Computed properties of CoCu2Sn (P-6m2)

This crystal was derived from AgCu2Sn (P-6m2; itself made from AuSn by substitution) by replacing Ag by Co.

The geometry is from r2SCAN (VASP, 500 eV cutoff) under symmetry constraints. Values from PBEsol (GPAW) and the machine-learned potential PET-OMat-S follow a separate relaxation.

Computing times, on virtual CPUs of a shared Intel Xeon server
Method | k-points | One run
r2SCAN (VASP) | 11×11×8 | not given
r2SCAN (GPAW) | 11×11×8 | 3.1 min on 8 CPUs
PBEsol (GPAW) | 11×11×8 | 3.1 min on 2 CPUs
rSCAN (VASP) | 11×11×8 | not given
PET-OMat-S | n/a | under 1 s on 1 CPU
One run is the wall time to compute the 4-atom cell from scratch, at fixed geometry with those k-points, plus any analysis of its bands, orbitals and charges, which differs between methods.

A machine-learned potential finds that this structure, once disturbed, distorts and gains at least 360 meV per atom. r2SCAN tends to overstate a metal's moments. The Fermi velocity is from interpolated bands, which at times puts it 10 to 20% too low. The density of states is a broadened average over interpolated bands, and can be 20% or more from the value at the Fermi level itself. Bulk CoCu2Sn was computed with parallel spins. At its relaxed geometry under PBEsol, one antiparallel start ends about 15 meV per magnetic atom lower, so the moment, gap and stability given are not the ground state's. That test may not hold for r2SCAN, which finds much larger moments. A review of the runs doubts the formation energy, volume per atom, density of states, mean Fermi velocity and spin moment per atom from rSCAN (VASP) and r2SCAN (VASP), as the run may have ended in a false, metastable or unconverged electronic or spin state.

Hexagonal, P-6m2 (No. 187), with a = 3.957 Å, c = 4.804 Å
Cu 2g (0, 0, 0.260)
Co 1f (2/3, 1/3, 1/2)
Sn 1c (1/3, 2/3, 0)

Property | Method and value
Formation energy (eV/atom) | r2SCAN gives 0.434, PBEsol gives 0.459, PET-OMat-S gives 0.421
Spin moment per atom (μB) | r2SCAN gives 0.52, PBEsol gives 0.34
Volume per atom (Å³) | r2SCAN gives 16.29, PBEsol gives 15.45, PET-OMat-S gives 16.31
Density of states at E_F (states/eV per atom) | r2SCAN gives 0.72, PBEsol gives 1.27
Mean Fermi velocity (10⁵ m/s) | r2SCAN gives 4.6, PBEsol gives 2.2

It has no band gap in r2SCAN. In GPAW, r2SCAN gives a formation energy of 0.513 eV/atom, a volume per atom of 15.93 Å³, a density of states at E_F of 1.31 states/eV per atom and a mean Fermi velocity of 2.2 × 10⁵ m/s.

At 0 K, PET-OMat-S finds it unstable against strain. In r2SCAN it is unstable against its elements.